Relaxed structures: SnS2

In SnS2, every S atom was replaced by O, Se or Te. Each began in the structure of SnS2, and the atoms and the lattice relaxed within its symmetry.

SnS2 (Fd-3m), relaxed in rSCAN (VASP):
{"group": "Fd-3m", "origin": 2, "cell": {"a": 10.419}, "sites": [["S", "32e", 0.003, 0.003, 0.247], ["Sn", "16c", 0, 0, 0]]}

SnO2 (Fd-3m), relaxed in rSCAN (VASP):
{"group": "Fd-3m", "origin": 2, "cell": {"a": 8.936}, "sites": [["O", "32e", 0.0164, 0.0164, 0.2336], ["Sn", "16c", 0, 0, 0]]}

SnSe2 (Fd-3m), relaxed in rSCAN (VASP):
{"group": "Fd-3m", "origin": 2, "cell": {"a": 10.933}, "sites": [["Se", "32e", 0.0011, 0.0011, 0.2489], ["Sn", "16c", 0, 0, 0]]}

SnTe2 (Fd-3m), relaxed in rSCAN (VASP):
{"group": "Fd-3m", "origin": 2, "cell": {"a": 11.745}, "sites": [["Sn", "16c", 0, 0, 0], ["Te", "32e", 0.0028, 0.0028, 0.7472]]}

SnSe2 (Fd-3m), held on the lattice of SnS2, relaxed in rSCAN (VASP):
{"group": "Fd-3m", "origin": 2, "cell": {"a": 10.419}, "sites": [["Se", "32e", 0.0052, 0.0052, 0.7448], ["Sn", "16c", 0, 0, 0]]}
